Relaxed structures: CsLuCdTe3

In CsLuCdTe3, every Te atom was replaced by S or Se. Each began in the structure of CsLuCdTe3, and the atoms and the lattice relaxed within its symmetry.

CsLuCdTe3 (Cmcm), relaxed in r2SCAN (VASP):
{"group": "Cmcm", "cell": {"a": 4.48, "b": 17.128, "c": 11.769}, "sites": [["Cd", "4c", 0, 0.4596, 0.75], ["Cs", "4c", 0, 0.2507, 0.25], ["Lu", "4a", 0, 0, 0], ["Te", "4c", 0, 0.0628, 0.75], ["Te", "8f", 0, 0.3802, 0.5432]]}

CsLuCdTe3 (Cmcm), relaxed in PBEsol (VASP):
{"group": "Cmcm", "cell": {"a": 4.406, "b": 16.804, "c": 11.532}, "sites": [["Cd", "4c", 0, 0.4606, 0.75], ["Cs", "4c", 0, 0.2484, 0.25], ["Lu", "4a", 0, 0, 0], ["Te", "4c", 0, 0.066, 0.75], ["Te", "8f", 0, 0.3782, 0.5418]]}

CsLuCdTe3 (Cmcm), relaxed in optB88-vdW (CP2K):
{"group": "Cmcm", "cell": {"a": 4.492, "b": 16.845, "c": 11.822}, "sites": [["Cd", "4c", 0, 0.4561, 0.75], ["Cs", "4c", 0, 0.2493, 0.25], ["Lu", "4a", 0, 0, 0], ["Te", "4c", 0, 0.064, 0.75], ["Te", "8f", 0, 0.3766, 0.5394]]}

CsLuCdS3 (Cmcm), relaxed in PBEsol (VASP):
{"group": "Cmcm", "cell": {"a": 4.025, "b": 15.363, "c": 10.484}, "sites": [["Cd", "4c", 0, 0.456, 0.75], ["Cs", "4c", 0, 0.2605, 0.25], ["Lu", "4a", 0, 0, 0], ["S", "4c", 0, 0.0564, 0.75], ["S", "8f", 0, 0.3845, 0.5401]]}

CsLuCdS3 (Cmcm), relaxed in SCAN (VASP):
{"group": "Cmcm", "cell": {"a": 4.054, "b": 15.556, "c": 10.577}, "sites": [["Cd", "4c", 0, 0.4528, 0.75], ["Cs", "4c", 0, 0.2624, 0.25], ["Lu", "4a", 0, 0, 0], ["S", "4c", 0, 0.0523, 0.75], ["S", "8f", 0, 0.3858, 0.539]]}

CsLuCdS3 (Cmcm), relaxed in optB88-vdW (CP2K):
{"group": "Cmcm", "cell": {"a": 4.072, "b": 15.443, "c": 10.64}, "sites": [["Cd", "4c", 0, 0.4518, 0.75], ["Cs", "4c", 0, 0.2615, 0.25], ["Lu", "4a", 0, 0, 0], ["S", "4c", 0, 0.0547, 0.75], ["S", "8f", 0, 0.3839, 0.537]]}

CsLuCdSe3 (Cmcm), relaxed in r2SCAN (VASP):
{"group": "Cmcm", "cell": {"a": 4.218, "b": 16.162, "c": 11.044}, "sites": [["Cd", "4c", 0, 0.457, 0.75], ["Cs", "4c", 0, 0.2571, 0.25], ["Lu", "4a", 0, 0, 0], ["Se", "4c", 0, 0.0579, 0.75], ["Se", "8f", 0, 0.3834, 0.5413]]}

CsLuCdSe3 (Cmcm), relaxed in PBEsol (VASP):
{"group": "Cmcm", "cell": {"a": 4.164, "b": 15.893, "c": 10.859}, "sites": [["Cd", "4c", 0, 0.4589, 0.75], ["Cs", "4c", 0, 0.2546, 0.25], ["Lu", "4a", 0, 0, 0], ["Se", "4c", 0, 0.0616, 0.75], ["Se", "8f", 0, 0.3817, 0.5408]]}

CsLuCdSe3 (Cmcm), relaxed in SCAN (VASP):
{"group": "Cmcm", "cell": {"a": 4.19, "b": 16.134, "c": 10.983}, "sites": [["Cd", "4c", 0, 0.4595, 0.75], ["Cs", "4c", 0, 0.2558, 0.25], ["Lu", "4a", 0, 0, 0], ["Se", "4c", 0, 0.06, 0.75], ["Se", "8f", 0, 0.384, 0.5421]]}

CsLuCdSe3 (Cmcm), relaxed in optB88-vdW (CP2K):
{"group": "Cmcm", "cell": {"a": 4.222, "b": 15.974, "c": 11.072}, "sites": [["Cd", "4c", 0, 0.4546, 0.75], ["Cs", "4c", 0, 0.2557, 0.25], ["Lu", "4a", 0, 0, 0], ["Se", "4c", 0, 0.0597, 0.75], ["Se", "8f", 0, 0.3805, 0.5384]]}

CsLuCdSe3 (Cmcm), held on the lattice of CsLuCdTe3, relaxed in r2SCAN (VASP):
{"group": "Cmcm", "cell": {"a": 4.48, "b": 17.13, "c": 11.768}, "sites": [["Cd", "4c", 0, 0.4645, 0.75], ["Cs", "4c", 0, 0.2593, 0.25], ["Lu", "4a", 0, 0, 0], ["Se", "4c", 0, 0.0541, 0.75], ["Se", "8f", 0, 0.3954, 0.5492]]}

CsLuCdSe3 (Cmcm), held on the lattice of CsLuCdTe3, relaxed in PBEsol (VASP):
{"group": "Cmcm", "cell": {"a": 4.406, "b": 16.804, "c": 11.532}, "sites": [["Cd", "4c", 0, 0.4667, 0.75], ["Cs", "4c", 0, 0.2536, 0.25], ["Lu", "4a", 0, 0, 0], ["Se", "4c", 0, 0.0583, 0.75], ["Se", "8f", 0, 0.3935, 0.5489]]}

CsLuCdSe3 (Cmcm), held on the lattice of CsLuCdTe3, relaxed in SCAN (VASP):
{"group": "Cmcm", "cell": {"a": 4.445, "b": 17.001, "c": 11.711}, "sites": [["Cd", "4c", 0, 0.4673, 0.75], ["Cs", "4c", 0, 0.255, 0.25], ["Lu", "4a", 0, 0, 0], ["Se", "4c", 0, 0.0571, 0.75], ["Se", "8f", 0, 0.3954, 0.5503]]}

CsLuCdSe3 (Cmcm), held on the lattice of CsLuCdTe3, relaxed in optB88-vdW (CP2K):
{"group": "Cmcm", "cell": {"a": 4.492, "b": 16.845, "c": 11.822}, "sites": [["Cd", "4c", 0, 0.4607, 0.75], ["Cs", "4c", 0, 0.2589, 0.25], ["Lu", "4a", 0, 0, 0], ["Se", "4c", 0, 0.0554, 0.75], ["Se", "8f", 0, 0.3917, 0.5456]]}
